Monoclinic Sc8Rh4Co2NiPd from first principles

Sc8Rh4Co2NiPd was derived from Sc4Rh2CoPd (R-3m) by replacing 50% of the Pd by Ni in an ordered pattern.

Method
Structure relaxed by r2SCAN in the program VASP. Also run on that structure: BEEF-vdW (VASP). Relaxed separately: PBEsol (VASP) and the machine-learned potential PET-OMat-S.

Computing times, on virtual CPUs of a shared Intel Xeon server
Method | k-points | One run
r2SCAN (VASP) | 8×5×5 | 7 min on 16 CPUs
PBEsol (VASP) | 8×5×5 | 2.4 min on 16 CPUs
BEEF-vdW (VASP) | 8×5×5 | 6.6 min on 6 CPUs
PET-OMat-S | n/a | under 1 s on 1 CPU
One run is the wall time to compute the 16-atom cell from scratch, at fixed geometry with those k-points, plus any analysis of its bands, orbitals and charges, which differs between methods.

The properties listed below are for a state with no moment on Co or Ni. BEEF-vdW is a GGA with nonlocal correlation for dispersion forces, fitted with surface chemistry in mind. The density of states is a broadened average over interpolated bands, and can be 20% or more from the value at the Fermi level itself. The k-mesh alone can make changes of about 3% in the density of states, so its trend here is hardly resolved.

Structure
The crystal is monoclinic (P2/m). Its primitive cell in fractional coordinates:
a, b, c = 4.511, 7.834, 7.846 Å; α, β, γ = 109.83°, 90°, 90°
Sc 0 0.3698 0.119
Sc 0.5 0.3684 0.628
Sc 0 0.6302 0.881
Sc 0.5 0.6316 0.372
Sc 0.5 0.1217 0.8752
Sc 0 0.1174 0.3718
Sc 0.5 0.8783 0.1248
Sc 0 0.8826 0.6282
Co 0 0 0
Co 0.5 0 0.5
Rh 0 0.7497 0.2492
Rh 0.5 0.7499 0.75
Rh 0 0.2503 0.7508
Rh 0.5 0.2501 0.25
Ni 0.5 0.5 0
Pd 0 0.5 0.5

Properties
Method | Formation energy (eV/atom) | Volume per atom (Å³) | Bulk modulus (GPa) | Density of states within 0.4 eV of E_F (states/eV per atom)
r2SCAN | −0.763 | 16.30 | n/a | 0.56
PBEsol | −0.742 | 15.86 | n/a | 0.58
PET-OMat-S | −0.746 | 16.59 | 120 | n/a
BEEF-vdW | n/a | n/a | n/a | 0.61

It has no band gap in r2SCAN. r2SCAN in the program GPAW has no result, as it didn't converge within the allowed steps.

Stability
At 0 K, PET-OMat-S finds no imaginary vibration in a supercell of 32 atoms.